Relaxed structures: Ba2Al3GaSe8

In Ba2Al3GaSe8, every Ba atom was replaced by Ca or Sr. Each began in the structure of Ba2Al3GaSe8, and the atoms and the lattice relaxed within its symmetry.

Ba2Al3GaSe8 (Pm), relaxed in HSE06 (VASP):
{"group": "Pm", "cell": {"a": 6.231, "b": 11.499, "c": 6.514, "beta": 118.52}, "sites": [["Al", "1a", 0.2568, 0, 0.5164], ["Al", "1a", 0.7432, 0, 0.4862], ["Al", "1b", 0.7416, 0.5, 0.483], ["Ba", "2c", 0.9998, 0.2499, 0.0012], ["Ga", "1b", 0.2593, 0.5, 0.515], ["Se", "1a", 0.329, 0, 0.1836], ["Se", "1a", 0.671, 0, 0.819], ["Se", "1b", 0.1445, 0.5, 0.8184], ["Se", "1b", 0.8503, 0.5, 0.1782], ["Se", "2c", 0.5024, 0.34, 0.4976], ["Se", "2c", 0, 0.1589, 0.5014]]}

Ba2Al3GaSe8 (Pm), relaxed in N12 (VASP):
{"group": "Pm", "cell": {"a": 6.134, "b": 11.418, "c": 6.46, "beta": 118.3}, "sites": [["Al", "1a", 0.2558, 0, 0.5141], ["Al", "1a", 0.7444, 0, 0.4883], ["Al", "1b", 0.7426, 0.5, 0.4853], ["Ba", "2c", 0.9997, 0.2498, 0.001], ["Ga", "1b", 0.2581, 0.5, 0.5129], ["Se", "1a", 0.3294, 0, 0.1813], ["Se", "1a", 0.6707, 0, 0.8212], ["Se", "1b", 0.1465, 0.5, 0.8212], ["Se", "1b", 0.847, 0.5, 0.1758], ["Se", "2c", 0.0001, 0.1601, 0.5013], ["Se", "2c", 0.503, 0.3386, 0.4977]]}

Ca2Al3GaSe8 (Pm), relaxed in PBEsol (GPAW):
{"group": "Pm", "cell": {"a": 6.09, "b": 10.516, "c": 6.098, "beta": 118.74}, "sites": [["Al", "1a", 0.2629, 0, 0.7393], ["Al", "1a", 0.735, 0, 0.2604], ["Al", "1b", 0.2626, 0.5, 0.736], ["Ca", "2c", 0.9986, 0.2499, 0.9996], ["Ga", "1b", 0.7394, 0.5, 0.2658], ["Se", "1a", 0.1547, 0, 0.3065], ["Se", "1a", 0.843, 0, 0.6931], ["Se", "1b", 0.3021, 0.5, 0.153], ["Se", "1b", 0.6956, 0.5, 0.8424], ["Se", "2c", 0.0048, 0.3231, 0.5023], ["Se", "2c", 0.4988, 0.1757, 0.9998]]}

Ca2Al3GaSe8 (Pm), relaxed in r2SCAN (VASP):
{"group": "Pm", "cell": {"a": 6.184, "b": 10.699, "c": 6.189, "beta": 119.49}, "sites": [["Al", "1a", 0.2621, 0, 0.7404], ["Al", "1a", 0.7366, 0, 0.2603], ["Al", "1b", 0.2616, 0.5, 0.7366], ["Ca", "2c", 0.9989, 0.25, 0], ["Ga", "1b", 0.7396, 0.5, 0.2639], ["Se", "1a", 0.151, 0, 0.3127], ["Se", "1a", 0.8475, 0, 0.6878], ["Se", "1b", 0.3085, 0.5, 0.149], ["Se", "1b", 0.689, 0.5, 0.8458], ["Se", "2c", 0.0039, 0.3283, 0.5015], ["Se", "2c", 0.4992, 0.1708, 0.0003]]}

Ca2Al3GaSe8 (Pm), relaxed in N12 (VASP):
{"group": "Pm", "cell": {"a": 6.109, "b": 10.575, "c": 6.112, "beta": 119.63}, "sites": [["Al", "1a", 0.2612, 0, 0.7407], ["Al", "1a", 0.7377, 0, 0.2588], ["Al", "1b", 0.2605, 0.5, 0.7383], ["Ca", "2c", 0.9989, 0.2498, 0.9986], ["Ga", "1b", 0.7404, 0.5, 0.2645], ["Se", "1a", 0.1537, 0, 0.3108], ["Se", "1a", 0.845, 0, 0.6885], ["Se", "1b", 0.3061, 0.5, 0.1518], ["Se", "1b", 0.6896, 0.5, 0.8438], ["Se", "2c", 0.0046, 0.3262, 0.503], ["Se", "2c", 0.4994, 0.1726, 0.9997]]}

Sr2Al3GaSe8 (Pm), relaxed in PBEsol (GPAW):
{"group": "Pm", "cell": {"a": 6.207, "b": 10.879, "c": 6.235, "beta": 119.77}, "sites": [["Al", "1a", 0.2583, 0, 0.5208], ["Al", "1a", 0.7413, 0, 0.4817], ["Al", "1b", 0.7391, 0.5, 0.4785], ["Ga", "1b", 0.2623, 0.5, 0.5198], ["Se", "1a", 0.3156, 0, 0.1622], ["Se", "1a", 0.684, 0, 0.8403], ["Se", "1b", 0.1524, 0.5, 0.8403], ["Se", "1b", 0.8426, 0.5, 0.1565], ["Se", "2c", 0.5026, 0.3288, 0.4973], ["Se", "2c", 0.9998, 0.17, 0.5013], ["Sr", "2c", 0.9998, 0.2499, 0.0013]]}

Sr2Al3GaSe8 (Pm), relaxed in r2SCAN (VASP):
{"group": "Pm", "cell": {"a": 6.233, "b": 11.063, "c": 6.33, "beta": 119.43}, "sites": [["Al", "1a", 0.2586, 0, 0.52], ["Al", "1a", 0.7423, 0, 0.4832], ["Al", "1b", 0.7392, 0.5, 0.4793], ["Ga", "1b", 0.2605, 0.5, 0.5179], ["Se", "1a", 0.3214, 0, 0.172], ["Se", "1a", 0.6794, 0, 0.8314], ["Se", "1b", 0.1481, 0.5, 0.83], ["Se", "1b", 0.8459, 0.5, 0.1655], ["Se", "2c", 0.0005, 0.1654, 0.5017], ["Se", "2c", 0.5017, 0.3336, 0.4973], ["Sr", "2c", 0.0001, 0.2499, 0.0013]]}

Sr2Al3GaSe8 (Pm), relaxed in N12 (VASP):
{"group": "Pm", "cell": {"a": 6.14, "b": 10.968, "c": 6.27, "beta": 119.29}, "sites": [["Al", "1a", 0.2573, 0, 0.5174], ["Al", "1a", 0.7427, 0, 0.484], ["Al", "1b", 0.7403, 0.5, 0.4816], ["Ga", "1b", 0.261, 0.5, 0.5184], ["Se", "1a", 0.3201, 0, 0.1685], ["Se", "1a", 0.6799, 0, 0.8329], ["Se", "1b", 0.1495, 0.5, 0.834], ["Se", "1b", 0.8448, 0.5, 0.1644], ["Se", "2c", 0, 0.1666, 0.5008], ["Se", "2c", 0.5028, 0.3322, 0.498], ["Sr", "2c", 0.9994, 0.2498, 0.0005]]}

Sr2Al3GaSe8 (Pm), held on the lattice of Ba2Al3GaSe8, relaxed in HSE06 (VASP):
{"group": "Pm", "cell": {"a": 6.23, "b": 11.498, "c": 6.514, "beta": 118.52}, "sites": [["Al", "1a", 0.2582, 0, 0.5193], ["Al", "1a", 0.7415, 0, 0.4823], ["Al", "1b", 0.7395, 0.5, 0.4796], ["Ga", "1b", 0.2618, 0.5, 0.5201], ["Se", "1a", 0.3229, 0, 0.1816], ["Se", "1a", 0.6768, 0, 0.8201], ["Se", "1b", 0.1396, 0.5, 0.8206], ["Se", "1b", 0.8559, 0.5, 0.1776], ["Se", "2c", 0.5021, 0.339, 0.4978], ["Se", "2c", 0.9998, 0.1599, 0.5008], ["Sr", "2c", 0.9999, 0.2499, 0.0008]]}

Sr2Al3GaSe8 (Pm), held on the lattice of Ba2Al3GaSe8, relaxed in PBEsol (GPAW):
{"group": "Pm", "cell": {"a": 6.203, "b": 11.314, "c": 6.423, "beta": 118.8}, "sites": [["Al", "1a", 0.2581, 0, 0.5201], ["Al", "1a", 0.741, 0, 0.4818], ["Al", "1b", 0.7395, 0.5, 0.4789], ["Ga", "1b", 0.2626, 0.5, 0.5205], ["Se", "1a", 0.3179, 0, 0.1726], ["Se", "1a", 0.6811, 0, 0.8293], ["Se", "1b", 0.1442, 0.5, 0.8299], ["Se", "1b", 0.8517, 0.5, 0.168], ["Se", "2c", 0.5027, 0.3343, 0.4976], ["Se", "2c", 0.9994, 0.1645, 0.5009], ["Sr", "2c", 0.9998, 0.2499, 0.0009]]}

Sr2Al3GaSe8 (Pm), held on the lattice of Ba2Al3GaSe8, relaxed in r2SCAN (VASP):
{"group": "Pm", "cell": {"a": 6.228, "b": 11.493, "c": 6.514, "beta": 118.5}, "sites": [["Al", "1a", 0.2578, 0, 0.5183], ["Al", "1a", 0.742, 0, 0.4833], ["Al", "1b", 0.7401, 0.5, 0.4806], ["Ga", "1b", 0.2612, 0.5, 0.5189], ["Se", "1a", 0.3239, 0, 0.1809], ["Se", "1a", 0.6758, 0, 0.8208], ["Se", "1b", 0.1415, 0.5, 0.8213], ["Se", "1b", 0.8541, 0.5, 0.1767], ["Se", "2c", 0.5021, 0.3386, 0.4979], ["Se", "2c", 0.9998, 0.1603, 0.5008], ["Sr", "2c", 0.9999, 0.2499, 0.001]]}

Sr2Al3GaSe8 (Pm), held on the lattice of Ba2Al3GaSe8, relaxed in N12 (VASP):
{"group": "Pm", "cell": {"a": 6.134, "b": 11.417, "c": 6.46, "beta": 118.3}, "sites": [["Al", "1a", 0.2575, 0, 0.5172], ["Al", "1a", 0.7426, 0, 0.4838], ["Al", "1b", 0.7404, 0.5, 0.4819], ["Ga", "1b", 0.2608, 0.5, 0.5186], ["Se", "1a", 0.3229, 0, 0.1791], ["Se", "1a", 0.6771, 0, 0.8221], ["Se", "1b", 0.1414, 0.5, 0.8237], ["Se", "1b", 0.853, 0.5, 0.1755], ["Se", "2c", 0.5028, 0.3376, 0.4983], ["Se", "2c", 0, 0.1611, 0.5005], ["Sr", "2c", 0.9994, 0.2498, 0.0002]]}
